Relaxed structures: IrIn

Films of IrIn with (100) faces were cut to different thicknesses. Each has the bulk's composition, and bare surfaces. The in-plane lattice was held at the bulk's, and all atoms relaxed.

IrIn (C2/m), relaxed in PBEsol:
{"group": "C2/m", "cell": {"a": 13.052, "b": 4.441, "c": 7.414, "beta": 123.34}, "sites": [["In", "2d", 0, 0.5, 0.5], ["In", "4i", 0.1296, 0.5, 0.2486], ["In", "4i", 0.1549, 0, 0.8537], ["Ir", "2a", 0, 0, 0], ["Ir", "4i", 0.1016, 0, 0.4396], ["Ir", "4i", 0.2443, 0.5, 0.7207]]}

The (100) surface of IrIn (C2/m), 6.5 Å film, relaxed in PBEsol (doubtful: the cells may differ in a second way, such as a distortion that only some of them made, so their differences needn't come from the stated change):
12
Lattice="4.4414 0 0 0 7.4144 0 0 0 18.4516" pbc="T T F"
In 0 7.314 6.506
In 2.221 3.445 6.835
Ir 2.221 5.978 7.278
Ir 2.221 1.009 7.697
Ir 0 2.079 8.426
In 0 4.868 8.498
Ir 2.221 1.988 10.026
In 2.221 6.613 9.954
Ir 0 3.058 10.755
Ir 0 5.504 11.174
In 0 0.623 11.617
In 2.221 4.168 11.946

The (100) surface of IrIn (C2/m), 6.5 Å film, relaxed in r2SCAN (doubtful: the cells may differ in a second way, such as a distortion that only some of them made, so their differences needn't come from the stated change):
12
Lattice="4.4524 0 0 0 7.4594 0 0 0 18.4516" pbc="T T F"
In 0 7.368 6.489
In 2.226 3.482 6.813
Ir 2.226 6.029 7.271
Ir 2.226 1.032 7.688
Ir 0 2.107 8.416
In 0 4.903 8.495
Ir 2.226 1.985 10.036
In 2.226 6.649 9.957
Ir 0 3.059 10.764
Ir 0 5.522 11.181
In 0 0.61 11.638
In 2.226 4.183 11.963

The (100) surface of IrIn (C2/m), 17.4 Å film, relaxed in PBEsol (doubtful: the cells may differ in a second way, such as a distortion that only some of them made, so their differences needn't come from the stated change):
32
Lattice="4.4414 0 0 0 7.4144 0 0 0 29.3548" pbc="T T F"
In 0 6.728 6.148
Ir 2.221 5.123 6.737
In 2.221 2.451 7.084
Ir 2.221 7.406 7.964
In 0 4.603 8.093
Ir 0 7.343 9.092
Ir 2.221 3.956 9.399
In 0 2.359 10.227
In 2.221 6.703 10.659
Ir 0 5.103 10.845
Ir 0 0.217 11.909
In 2.221 3.907 12.003
Ir 0 2.755 13.064
In 2.221 1.157 13.338
In 0 5.428 13.663
Ir 0 0.467 14.681
Ir 2.221 3.84 14.674
In 2.221 6.294 15.691
In 0 3.15 16.017
Ir 2.221 1.552 16.291
In 0 0.4 17.351
Ir 2.221 4.09 17.446
Ir 2.221 6.619 18.51
In 0 5.019 18.696
In 2.221 1.948 19.127
Ir 0 0.352 19.956
Ir 2.221 4.378 20.263
In 2.221 7.119 21.261
Ir 0 4.316 21.391
In 0 1.856 22.271
Ir 0 6.598 22.618
In 2.221 4.994 23.207

The (100) surface of IrIn (C2/m), 17.4 Å film, relaxed in r2SCAN (doubtful: the cells may differ in a second way, such as a distortion that only some of them made, so their differences needn't come from the stated change):
32
Lattice="4.4524 0 0 0 7.4594 0 0 0 29.3548" pbc="T T F"
In 0 6.758 6.115
Ir 2.226 5.158 6.709
In 2.226 2.48 7.021
Ir 2.226 0.021 7.923
In 0 4.642 8.085
Ir 0 7.409 9.055
Ir 2.226 3.949 9.372
In 0 2.373 10.215
In 2.226 6.736 10.623
Ir 0 5.138 10.838
Ir 0 0.216 11.894
In 2.226 3.932 11.991
Ir 0 2.769 13.045
In 2.226 1.181 13.347
In 0 5.454 13.658
Ir 0 0.453 14.672
Ir 2.226 3.881 14.683
In 2.226 6.339 15.697
In 0 3.152 16.008
Ir 2.226 1.564 16.31
In 0 0.401 17.364
Ir 2.226 4.117 17.46
Ir 2.226 6.655 18.517
In 0 5.057 18.732
In 2.226 1.96 19.14
Ir 0 0.385 19.983
Ir 2.226 4.384 20.3
In 2.226 7.151 21.27
Ir 0 4.312 21.432
In 0 1.853 22.334
Ir 0 6.635 22.645
In 2.226 5.035 23.24
